Computed properties of Al5BAs6 (P3m1)

Al5BAs6 was derived from Al5BN6 (P3m1; itself made from AlN by substitution) by replacing N by As.

How was it computed?
VASP relaxed the cell in r2SCAN, with PBE PAW potentials (B, Al, As), a 520 eV cutoff, Gaussian smearing of 0.02 eV. That geometry also served for the hybrid HSE06 (VASP). A copy was also relaxed with PBEsol (VASP).

Computing times, on virtual CPUs of a shared server
Method | k-points | One run
r2SCAN (VASP) | 8×8×2 | not given
r2SCAN (GPAW) | 8×8×2 | 7.2 min on 8 CPUs
PBEsol (VASP) | 8×8×2 | not given
LAK (VASP) | 8×8×2 | not given
HSE06 (VASP) | 5×5×1 | not given
One run is the wall time to compute the 12-atom cell from scratch, at fixed geometry with those k-points, plus any analysis of its bands, orbitals and charges, which differs between methods.

What does the calculation predict?
Property | r2SCAN | HSE06 | PBEsol
Band gap (eV) | 0.46 | 0.90 | 0.14
Formation energy (eV/atom) | −0.413 | n/a | −0.239
Volume per atom (Å³) | 21.43 | n/a | 21.41
Bulk modulus (GPa) | n/a | n/a | 76

In r2SCAN the gap is direct; the valence edge is mainly As p; the conduction edge is mainly B s and As s.

What is known of its stability?
At 0 K, the machine-learned potential MACE-MPA-0 finds no imaginary vibration in a supercell of 48 atoms.

Where are the atoms?
The crystal is trigonal (P3m1). Its primitive cell in extended XYZ format, in Å:
12
Lattice="3.9076 0 0 -1.9538 3.3841 0 0 0 19.4492" pbc="T T T"
B 0 2.256 13.069
As 1.954 1.128 5.713
As 0 2.256 2.384
As 1.954 1.128 12.397
As 0 2.256 9.044
As 1.954 1.128 18.503
As 0 2.256 15.167
Al 1.954 1.128 3.26
Al 0 2.256 6.59
Al 1.954 1.128 9.919
Al 1.954 1.128 16.051
Al 0 2.256 19.38